Relaxed structures: W3Mo

In W3Mo, every W atom was replaced by Ru or Ta. Each began in the structure of W3Mo, and the atoms and the lattice relaxed within its symmetry.

W3Mo (P4/mmm), relaxed in PBEsol (our DFT code):
{"group": "P4/mmm", "cell": {"a": 4.452, "c": 3.148}, "sites": [["Mo", "1d", 0.5, 0.5, 0.5], ["W", "1b", 0, 0, 0.5], ["W", "2f", 0, 0.5, 0]]}

W3Mo (P4/mmm), relaxed in PBE (VASP):
{"group": "P4/mmm", "cell": {"a": 4.481, "c": 3.169}, "sites": [["Mo", "1d", 0.5, 0.5, 0.5], ["W", "1b", 0, 0, 0.5], ["W", "2f", 0, 0.5, 0]]}

W3Mo (P4/mmm), relaxed in AM05 (SIESTA):
{"group": "P4/mmm", "cell": {"a": 4.457, "c": 3.152}, "sites": [["Mo", "1d", 0.5, 0.5, 0.5], ["W", "1b", 0, 0, 0.5], ["W", "2f", 0, 0.5, 0]]}

Ru3Mo (Pm-3m), relaxed in AM05 (SIESTA):
{"group": "Pm-3m", "cell": {"a": 3.808}, "sites": [["Mo", "1b", 0.5, 0.5, 0.5], ["Ru", "3d", 0, 0, 0.5]]}

Ta3Mo (P4/mmm), relaxed in PBEsol (our DFT code):
{"group": "P4/mmm", "cell": {"a": 4.582, "c": 3.234}, "sites": [["Mo", "1d", 0.5, 0.5, 0.5], ["Ta", "1b", 0, 0, 0.5], ["Ta", "2f", 0, 0.5, 0]]}

Ta3Mo (P4/mmm), relaxed in PBE (VASP):
{"group": "P4/mmm", "cell": {"a": 4.634, "c": 3.271}, "sites": [["Mo", "1d", 0.5, 0.5, 0.5], ["Ta", "1b", 0, 0, 0.5], ["Ta", "2f", 0, 0.5, 0]]}

Ta3Mo (P4/mmm), relaxed in AM05 (SIESTA):
{"group": "P4/mmm", "cell": {"a": 4.582, "c": 3.235}, "sites": [["Mo", "1d", 0.5, 0.5, 0.5], ["Ta", "1b", 0, 0, 0.5], ["Ta", "2f", 0, 0.5, 0]]}

Ru3Mo (P4/mmm), held on the lattice of W3Mo, spin-polarized, relaxed in PBEsol (our DFT code):
{"group": "P4/mmm", "cell": {"a": 4.452, "c": 3.148}, "sites": [["Mo", "1d", 0.5, 0.5, 0.5], ["Ru", "1b", 0, 0, 0.5], ["Ru", "2f", 0, 0.5, 0]]}

Ru3Mo (P4/mmm), held on the lattice of W3Mo, spin-polarized, relaxed in PBE (VASP) (doubtful):
{"group": "P4/mmm", "cell": {"a": 4.481, "c": 3.169}, "sites": [["Mo", "1d", 0.5, 0.5, 0.5], ["Ru", "1b", 0, 0, 0.5], ["Ru", "2f", 0, 0.5, 0]]}

Ru3Mo (P4/mmm), held on the lattice of W3Mo, spin-polarized, relaxed in r2SCAN (our DFT code) (doubtful):
{"group": "P4/mmm", "cell": {"a": 4.475, "c": 3.165}, "sites": [["Mo", "1d", 0.5, 0.5, 0.5], ["Ru", "1b", 0, 0, 0.5], ["Ru", "2f", 0, 0.5, 0]]}

Ru3Mo (P4/mmm), held on the lattice of W3Mo, spin-polarized, relaxed in AM05 (SIESTA):
{"group": "P4/mmm", "cell": {"a": 4.457, "c": 3.152}, "sites": [["Mo", "1d", 0.5, 0.5, 0.5], ["Ru", "1b", 0, 0, 0.5], ["Ru", "2f", 0, 0.5, 0]]}
